Relaxed structures: SiO2

In SiO2, one O atom in 16 was replaced by H, N or F. All runs used one cell of 24 atoms, in which the atoms and the lattice relaxed.

H substituting for O in SiO2 (I-42d), 1 in 16, spin-polarized, relaxed in r2SCAN (VASP):
24
Lattice="5.0379 -5.1707 -0.1643 5.0379 5.1707 0.1643 -5.0379 0.2308 7.3654" pbc="T T T"
Si 5.047 0.027 0.019
H 5.035 -3.849 0.797
O 4.611 -1.269 0.875
O 5.053 1.322 0.962
O 4.611 3.912 1.049
Si 5.036 -2.464 1.89
Si 5.047 2.616 1.904
O 1.487 -2.335 2.345
O 1.482 3.036 2.636
O 3.989 -2.493 3.135
O 3.997 2.393 3.107
Si 2.454 -2.435 3.629
Si 2.577 2.734 3.785
O 2.095 -3.768 4.463
O 2.224 -1.148 4.562
O 2.095 1.471 4.662
O 2.747 4.022 4.727
Si -2.461 0.14 5.504
Si 2.454 0.138 5.495
O 3.989 0.197 5.99
O -1.041 0.48 6.182
O -3.556 -0.163 6.653
O 1.487 0.038 6.78
Si 5.036 0.167 7.235

H substituting for O in SiO2 (I-42d), 1 in 16, spin-polarized, relaxed in PBEsol (VASP):
24
Lattice="5.0692 -5.205 -0.1575 5.0692 5.205 0.1575 -5.0692 0.2217 7.3952" pbc="T T T"
Si 5.077 0.029 0.017
H 5.068 -3.876 0.806
O 4.639 -1.27 0.882
O 5.091 1.329 0.964
O 4.639 3.928 1.045
Si 5.067 -2.481 1.891
Si 5.077 2.629 1.911
O 1.492 -2.353 2.364
O 1.488 3.049 2.643
O 4.013 -2.529 3.142
O 4.018 2.405 3.115
Si 2.473 -2.46 3.648
Si 2.59 2.745 3.797
O 2.11 -3.798 4.488
O 2.255 -1.163 4.583
O 2.11 1.472 4.677
O 2.76 4.042 4.74
Si -2.48 0.135 5.526
Si 2.473 0.135 5.517
O 4.013 0.203 6.024
O -1.051 0.475 6.208
O -3.581 -0.169 6.68
O 1.492 0.028 6.801
Si 5.067 0.156 7.274

N substituting for O in SiO2 (I-42d), 1 in 16, spin-polarized, relaxed in r2SCAN (VASP):
24
Lattice="4.9455 -4.9701 -0.0169 4.9455 4.9701 0.0169 -4.9455 0.0244 7.4097" pbc="T T T"
Si 4.934 0.007 0.002
N 5.522 -3.724 0.914
O 4.498 -1.25 0.918
O 5.383 1.246 0.93
O 4.498 3.741 0.943
Si 4.961 -2.451 1.892
Si 4.934 2.484 1.859
O 3.721 -2.927 2.808
O 1.227 -2.04 2.77
O 3.677 2.041 2.764
O 1.207 3.044 2.872
Si 2.46 -2.481 3.71
Si 2.475 2.525 3.725
O 2.005 -3.729 4.623
O 2.89 -1.227 4.627
O 2.005 1.275 4.63
O 3.005 3.743 4.644
Si -2.471 -0.009 5.546
Si 2.46 0.027 5.543
O 3.721 0.473 6.445
O 1.207 4.441 6.416
O 1.227 -0.415 6.483
O -1.269 0.475 6.506
Si 0.015 4.966 7.379

N substituting for O in SiO2 (I-42d), 1 in 16, spin-polarized, relaxed in PBEsol (VASP):
24
Lattice="4.992 -5.0109 -0.0103 4.992 5.0109 0.0103 -4.992 0.0147 7.4433" pbc="T T T"
Si 4.98 0.006 -0.001
N 5.565 -3.756 0.923
O 4.566 -1.267 0.919
O 5.422 1.255 0.933
O 4.566 3.776 0.947
Si 5.01 -2.48 1.901
Si 4.98 2.503 1.867
O 3.748 -2.938 2.813
O 1.232 -2.077 2.797
O 3.704 2.07 2.763
O 1.21 3.05 2.892
Si 2.484 -2.507 3.73
Si 2.497 2.54 3.737
O 2.909 -1.244 4.65
O 2.045 1.278 4.649
O 2.045 -3.766 4.65
O 3.024 3.767 4.66
Si -2.495 -0.017 5.572
Si 2.484 0.02 5.569
O 1.21 4.485 6.427
O 1.232 -0.41 6.502
O -1.288 0.454 6.546
O 3.748 0.451 6.486
Si 0.018 5.004 7.408

F substituting for O in SiO2 (I-42d), 1 in 16, spin-polarized, relaxed in r2SCAN (VASP):
24
Lattice="4.9788 -5.0181 -0.1292 4.9788 5.0181 0.1292 -4.9788 0.1846 7.5229" pbc="T T T"
Si 4.951 0.021 0.038
F 5.375 -3.74 0.843
O 4.548 -1.233 0.971
O 5.314 1.278 0.973
O 4.548 3.788 0.974
Si 4.951 2.534 1.907
Si 5.056 -2.332 2.041
O 1.248 -2.099 2.68
O 3.694 2.177 2.857
O 3.797 -2.762 2.95
O 1.289 3.331 3.057
Si 2.423 -2.424 3.73
Si 2.552 2.699 3.866
O 2.025 -3.722 4.605
O -1.824 -1.139 4.669
O 2.651 -1.139 4.669
O 2.025 1.444 4.734
Si -2.427 0.041 5.602
Si 2.423 0.146 5.609
O 3.797 0.484 6.389
O 1.289 4.427 6.541
O -1.285 0.563 6.612
O 1.248 -0.179 6.659
Si 0.077 5.071 7.427

F substituting for O in SiO2 (I-42d), 1 in 16, spin-polarized, relaxed in PBEsol (VASP):
24
Lattice="5.0057 -5.0657 -0.1101 5.0057 5.0657 0.1101 -5.0057 0.1577 7.5257" pbc="T T T"
Si 4.977 0.027 0.031
F 5.437 -3.78 0.858
O 4.557 -1.228 0.972
O 5.366 1.286 0.968
O 4.557 3.8 0.964
Si 4.977 2.545 1.905
Si 5.072 -2.354 2.023
O 1.247 -2.119 2.704
O 3.812 -2.814 2.933
O 3.713 2.172 2.85
O 1.289 3.319 3.042
Si 2.444 -2.46 3.739
Si 2.56 2.697 3.861
O 2.044 -3.766 4.618
O -1.847 -1.168 4.676
O 2.701 -1.168 4.676
O 2.044 1.43 4.735
Si -2.446 0.033 5.601
Si 2.444 0.125 5.613
O 3.812 0.478 6.419
O 1.289 4.476 6.53
O 1.247 -0.217 6.648
O -1.293 0.558 6.612
Si 0.067 5.084 7.439
